Trigonal LaTiP2 from first principles

This crystal was derived from LaScP2 (R-3m) by replacing Sc by Ti.

The geometry is from r2SCAN (VASP, 500 eV cutoff) under symmetry constraints. Single-point runs followed with the hybrid HSE06 (VASP). Values from PBEsol (VASP) and the machine-learned potential PET-OMAD-S follow a separate relaxation.

Computing times, on virtual CPUs of a shared Intel Xeon server
Method | k-points | One run
r2SCAN (VASP) | 10×10×10 | not given
r2SCAN (GPAW) | 10×10×10 | 3.4 min on 8 CPUs
PBEsol (VASP) | 10×10×10 | not given
LAK (VASP) | 10×10×10 | not given
HSE06 (VASP) | 8×8×8 | not given
PET-OMAD-S | n/a | under 1 s on 1 CPU
PBEsol+DMFT (w2dynamics) | 10×10×10 | not given
One run is the wall time to compute the 4-atom cell from scratch, at fixed geometry with those k-points, plus any analysis of its bands, orbitals and charges, which differs between methods. HSE06 (VASP) takes its exact exchange from every second k-point along each axis. DMFT's k-points and times are for primitive cells, which can have fewer atoms, and one run covers its bands and all the iterations of its loop.

The formation energy's elemental references include orthorhombic P. The Fermi velocity is from interpolated bands, which at times puts it 10 to 20% too low. HSE06 tends to make a metal's bands too wide and its moments too large, so a GGA is often nearer to measurement. The density of states is a broadened average over interpolated bands, and can be 20% or more from the value at the Fermi level itself.

{"space_group": "R-3m (No. 166, hexagonal axes)", "abc_angstrom": [3.855, 3.855, 19.283], "angles": [90, 90, 120], "sites": [["P", "6c", 0, 0, 0.2345], ["Ti", "3b", 0, 0, 0.5], ["La", "3a", 0, 0, 0]]}

Property | r2SCAN | HSE06 | PBEsol | PET-OMAD-S
Formation energy (eV/atom) | −1.428 | n/a | −1.297 | −1.261
Volume per atom (Å³) | 20.68 | n/a | 19.89 | 19.84
Bulk modulus (GPa) | n/a | n/a | n/a | 98
Density of states at E_F (states/eV per atom) | 0.54 | 0.40 | 0.54 | n/a
Mean Fermi velocity (10⁵ m/s) | 4.2 | 5.9 | 4.2 | n/a

It has no band gap in r2SCAN, and the states at the Fermi level are mainly Ti d. It has none in HSE06 either. Dynamical mean-field theory (PBEsol+DMFT in w2dynamics; U = 3.7 eV and J = 0.57 eV on Ti d; a static U of 2 eV on P p; no 4f states) describes the paramagnet at 600 K. Such results depend on U and J, and some true Mott insulators stay metals. The paramagnet is a Fermi liquid. It has a mass enhancement of 1.2 and no large unscreened d moment.

At 0 K, PET-OMAD-S finds no imaginary vibration in a supercell of 32 atoms.